Relaxed structures: AlSn3Cu2

A uniaxial stress strained AlSn3Cu2 along [010]. Positive strain is tensile. Indices refer to the conventional cell of the ordered crystal (Fmm2). On the tetragonal axes of the simpler crystal in which Sn and Al aren't told apart, [010] is of the type <110>. The atoms and the rest of the lattice relaxed, so that the only stress is the imposed one.

AlSn3Cu2 (Fmm2), relaxed in r2SCAN (our DFT code):
{"group": "Fmm2", "cell": {"a": 5.361, "b": 9.251, "c": 9.235}, "sites": [["Al", "4a", 0, 0, 0.8313], ["Cu", "8b", 0.25, 0.25, 0.2552], ["Sn", "4a", 0, 0, 0.1571], ["Sn", "8c", 0, 0.1617, 0.5006]]}

AlSn3Cu2 (Fmm2), relaxed in PBEsol (our DFT code):
{"group": "Fmm2", "cell": {"a": 5.324, "b": 9.208, "c": 9.202}, "sites": [["Al", "4a", 0, 0, 0.832], ["Cu", "8b", 0.25, 0.25, 0.2549], ["Sn", "4a", 0, 0, 0.1569], ["Sn", "8c", 0, 0.1614, 0.5006]]}

AlSn3Cu2 (Fmm2), relaxed in BEEF-vdW (VASP):
{"group": "Fmm2", "cell": {"a": 5.455, "b": 9.427, "c": 9.453}, "sites": [["Al", "4a", 0, 0, 0.6696], ["Cu", "8b", 0.25, 0.25, 0.244], ["Sn", "4a", 0, 0, 0.3448], ["Sn", "8c", 0, 0.1611, 0.9988]]}

AlSn3Cu2 (Fmm2), relaxed in HSE06 (our DFT code):
{"group": "Fmm2", "cell": {"a": 5.364, "b": 9.355, "c": 9.311}, "sites": [["Al", "4a", 0, 0, 0.3326], ["Cu", "8b", 0.25, 0.25, 0.2545], ["Sn", "4a", 0, 0, 0.658], ["Sn", "8c", 0, 0.1618, 0.0002]]}

AlSn3Cu2 (Fmm2), relaxed in LDA (CP2K):
{"group": "Fmm2", "cell": {"a": 5.286, "b": 9.12, "c": 9.14}, "sites": [["Al", "4a", 0, 0, 0.6688], ["Cu", "8b", 0.25, 0.25, 0.2445], ["Sn", "4a", 0, 0, 0.3434], ["Sn", "8c", 0, 0.161, 0.9994]]}

AlSn3Cu2 (Fmm2), -1.2% uniaxial strain along [010], relaxed in r2SCAN (our DFT code):
{"group": "Fmm2", "cell": {"a": 5.384, "b": 9.141, "c": 9.266}, "sites": [["Al", "4a", 0, 0, 0.6685], ["Cu", "8b", 0.25, 0.25, 0.2446], ["Sn", "4a", 0, 0, 0.3431], ["Sn", "8c", 0, 0.1627, 0.9996]]}

AlSn3Cu2 (Fmm2), -1.2% uniaxial strain along [010], relaxed in PBEsol (our DFT code):
{"group": "Fmm2", "cell": {"a": 5.345, "b": 9.099, "c": 9.235}, "sites": [["Al", "4a", 0, 0, 0.668], ["Cu", "8b", 0.25, 0.25, 0.2448], ["Sn", "4a", 0, 0, 0.3433], ["Sn", "8c", 0, 0.1623, 0.9996]]}

AlSn3Cu2 (Fmm2), -1.2% uniaxial strain along [010], relaxed in BEEF-vdW (VASP):
{"group": "Fmm2", "cell": {"a": 5.476, "b": 9.314, "c": 9.494}, "sites": [["Al", "4a", 0, 0, 0.6694], ["Cu", "8b", 0.25, 0.25, 0.2438], ["Sn", "4a", 0, 0, 0.3449], ["Sn", "8c", 0, 0.1622, 0.999]]}

AlSn3Cu2 (Fmm2), -2.4% uniaxial strain along [010], relaxed in r2SCAN (our DFT code):
{"group": "Fmm2", "cell": {"a": 5.409, "b": 9.03, "c": 9.308}, "sites": [["Al", "4a", 0, 0, 0.6686], ["Cu", "8b", 0.25, 0.25, 0.2444], ["Sn", "4a", 0, 0, 0.3429], ["Sn", "8c", 0, 0.1639, 0.9999]]}

AlSn3Cu2 (Fmm2), -2.4% uniaxial strain along [010], relaxed in PBEsol (our DFT code):
{"group": "Fmm2", "cell": {"a": 5.372, "b": 8.989, "c": 9.272}, "sites": [["Al", "4a", 0, 0, 0.6681], ["Cu", "8b", 0.25, 0.25, 0.2446], ["Sn", "4a", 0, 0, 0.3433], ["Sn", "8c", 0, 0.1635, 0.9998]]}

AlSn3Cu2 (Fmm2), -2.4% uniaxial strain along [010], relaxed in BEEF-vdW (VASP):
{"group": "Fmm2", "cell": {"a": 5.507, "b": 9.201, "c": 9.532}, "sites": [["Al", "4a", 0, 0, 0.6698], ["Cu", "8b", 0.25, 0.25, 0.2435], ["Sn", "4a", 0, 0, 0.3447], ["Sn", "8c", 0, 0.1635, 0.9993]]}

AlSn3Cu2 (Fmm2), -3.6% uniaxial strain along [010], relaxed in r2SCAN (our DFT code):
{"group": "Fmm2", "cell": {"a": 5.436, "b": 8.919, "c": 9.36}, "sites": [["Al", "4a", 0, 0, 0.6688], ["Cu", "8b", 0.25, 0.25, 0.244], ["Sn", "4a", 0, 0, 0.3426], ["Sn", "8c", 0, 0.1655, 0.0003]]}

AlSn3Cu2 (Fmm2), -3.6% uniaxial strain along [010], relaxed in PBEsol (our DFT code):
{"group": "Fmm2", "cell": {"a": 5.401, "b": 8.878, "c": 9.315}, "sites": [["Al", "4a", 0, 0, 0.6683], ["Cu", "8b", 0.25, 0.25, 0.2442], ["Sn", "4a", 0, 0, 0.3432], ["Sn", "8c", 0, 0.1649, 0]]}

AlSn3Cu2 (Fmm2), -3.6% uniaxial strain along [010], relaxed in BEEF-vdW (VASP):
{"group": "Fmm2", "cell": {"a": 5.542, "b": 9.088, "c": 9.573}, "sites": [["Al", "4a", 0, 0, 0.6702], ["Cu", "8b", 0.25, 0.25, 0.2432], ["Sn", "4a", 0, 0, 0.3443], ["Sn", "8c", 0, 0.1651, 0.9996]]}

AlSn3Cu2 (Fmm2), -3.6% uniaxial strain along [010], relaxed in HSE06 (our DFT code) (doubtful: this method may have relaxed the cell to another structure than the given one):
{"group": "Fmm2", "cell": {"a": 5.562, "b": 9.02, "c": 9.2}, "sites": [["Al", "4a", 0, 0, 0.6684], ["Cu", "8b", 0.25, 0.25, 0.2445], ["Sn", "4a", 0, 0, 0.3445], ["Sn", "8c", 0, 0.165, 0.999]]}

AlSn3Cu2 (Fmm2), -3.6% uniaxial strain along [010], relaxed in LDA (CP2K):
{"group": "Fmm2", "cell": {"a": 5.361, "b": 8.794, "c": 9.263}, "sites": [["Al", "4a", 0, 0, 0.6696], ["Cu", "8b", 0.25, 0.25, 0.2435], ["Sn", "4a", 0, 0, 0.3432], ["Sn", "8c", 0, 0.1646, 0]]}

AlSn3Cu2 (Fmm2), -3.6% uniaxial strain along [010], other dimensions held, relaxed in r2SCAN (our DFT code):
{"group": "Fmm2", "cell": {"a": 5.361, "b": 8.919, "c": 9.235}, "sites": [["Al", "4a", 0, 0, 0.6673], ["Cu", "8b", 0.25, 0.25, 0.2446], ["Sn", "4a", 0, 0, 0.3433], ["Sn", "8c", 0, 0.1639, 0.0001]]}

AlSn3Cu2 (Fmm2), -3.6% uniaxial strain along [010], other dimensions held, relaxed in PBEsol (our DFT code):
{"group": "Fmm2", "cell": {"a": 5.322, "b": 8.878, "c": 9.202}, "sites": [["Al", "4a", 0, 0, 0.6671], ["Cu", "8b", 0.25, 0.25, 0.2447], ["Sn", "4a", 0, 0, 0.3437], ["Sn", "8c", 0, 0.1635, 0.9999]]}

AlSn3Cu2 (Fmm2), -3.6% uniaxial strain along [010], other dimensions held, relaxed in BEEF-vdW (VASP):
{"group": "Fmm2", "cell": {"a": 5.454, "b": 9.088, "c": 9.455}, "sites": [["Al", "4a", 0, 0, 0.6687], ["Cu", "8b", 0.25, 0.25, 0.2437], ["Sn", "4a", 0, 0, 0.345], ["Sn", "8c", 0, 0.1635, 0.9995]]}
